Rh4Cu3NiAl4 (Amm2)

This crystal was modelled from RhCoAl (Fmmm; itself made from Al2Cu by substitution) by replacing Co by Cu, then replacing 25% of the Cu by Ni in an ordered pattern.

How was it computed?
We optimised the atoms and lattice with plane-wave r2SCAN in VASP, keeping the symmetry. For comparison we relaxed it with PBEsol (VASP) and the machine-learned potential SevenNet-l3i5.

Computing times, on virtual CPUs of a shared Intel Xeon server
Method | k-points | One run
r2SCAN (VASP) | 6×6×6 | 3.8 min on 16 CPUs
PBEsol (VASP) | 6×6×6 | 2.5 min on 6 CPUs
SevenNet-l3i5 | n/a | under 1 s on 1 CPU
One run is the wall time to compute the 12-atom cell from scratch, at fixed geometry with those k-points, plus any analysis of its bands, orbitals and charges, which differs between methods.

The properties listed below are for a state with no moment on Ni. The density of states is a broadened average over interpolated bands, and can be 20% or more from the value at the Fermi level itself.

What does the calculation predict?
Property | r2SCAN | PBEsol | SevenNet-l3i5
Formation energy (eV/atom) | −0.308 | −0.251 | −0.293
Volume per atom (Å³) | 15.53 | 15.30 | 15.89
Bulk modulus (GPa) | n/a | n/a | 79
Density of states within 0.4 eV of E_F (states/eV per atom) | 0.47 | 0.51 | n/a

It has no band gap in r2SCAN, and the states at the Fermi level are mainly Rh d and Ni d.

What is known of its stability?
At 0 K, SevenNet-l3i5 finds no imaginary vibration at the zone centre. Its r2SCAN energy of mixing from RhCuAl and RhNiAl in the Fmmm structure is +11 meV/atom.

Where are the atoms?
data_Rh4Cu3NiAl4
_symmetry_space_group_name_H-M 'Amm2'
_symmetry_Int_Tables_number 38
_cell_length_a 5.568
_cell_length_b 8.521
_cell_length_c 7.855
_cell_angle_alpha 90
_cell_angle_beta 90
_cell_angle_gamma 90
loop_
_atom_site_label
_atom_site_fract_x
_atom_site_fract_y
_atom_site_fract_z
Al1 0.5 0.1794 0.0009
Al2 0 0.2969 0.0027
Ni1 0.5 0 0.2416
Cu1 0 0 0.7576
Cu2 0.5 0 0.7357
Cu3 0 0 0.2494
Rh1 0.2524 0.2482 0.2521